Crystal record: Ba3SrGe2Se8 (Pm)

This crystal was derived from Ba2GeSe4 (P21/m) by replacing 25% of the Ba by Sr in an ordered pattern.

Method
r2SCAN: meta-GGA DFT (our DFT code), gave the structure
HSE06: hybrid DFT (VASP), at the r2SCAN geometry
PBEsol: plane-wave DFT (our DFT code), relaxed for itself

Computing times, on virtual CPUs of a shared AMD EPYC server
Method | k-points | One run
r2SCAN (our DFT code) | 4×4×3 | 1.9 min on 2 CPUs
PBEsol (our DFT code) | 4×4×3 | 1.8 min on 1 CPU
r2SCANh (our DFT code) | 2×2×2 | 96 s on 2 CPUs
HSE06 (VASP) | 2×2×2 | not given
One run is the wall time to compute the 14-atom cell from scratch, at fixed geometry with those k-points, plus any analysis of its bands, orbitals and charges, which differs between methods.

Structure
The crystal is monoclinic (Pm). Its primitive cell in POSCAR format:
Ba3SrGe2Se8
1.0
7.131 0 0.093
0 7.1195 0
-2.949 0 8.5039
Ge Se Sr Ba
2 8 1 3
Direct
0.7844 0.25 0.2001
0.2161 0.75 0.8003
0.5842 0.25 0.3645
0.4028 0.75 0.6245
0.6016 0.25 0.9324
0.3827 0.75 0.071
0.0052 0.5035 0.2592
0.0031 0.4896 0.7434
0.0031 0.0104 0.7434
0.0052 0.9965 0.2592
0.2276 0.25 0.0532
0.7749 0.75 0.9471
0.276 0.25 0.571
0.7332 0.75 0.4307

Ba has 8 Se at 3.26 to 3.76 Å; Sr has 6 Se at 3.13 to 3.33 Å; Ge has 4 Se at 2.34 to 2.37 Å.

Properties
Property | r2SCAN | HSE06 | PBEsol
Band gap (eV) | 1.94 | 2.49 | 1.33
Formation energy (eV/atom) | −1.574 | n/a | −1.352
Volume per atom (Å³) | 30.98 | n/a | 29.45
Harmonic-mean hole mass (m_e) | 0.50 | n/a | 0.37
Long-wavelength refractive index | 2.31 | n/a | 2.54

In r2SCAN the gap is direct; the valence edge is mainly Se p; the conduction edge is mainly Se p and Ge s.

Stability
At 0 K, r2SCAN finds a vibration that is very soft or unstable.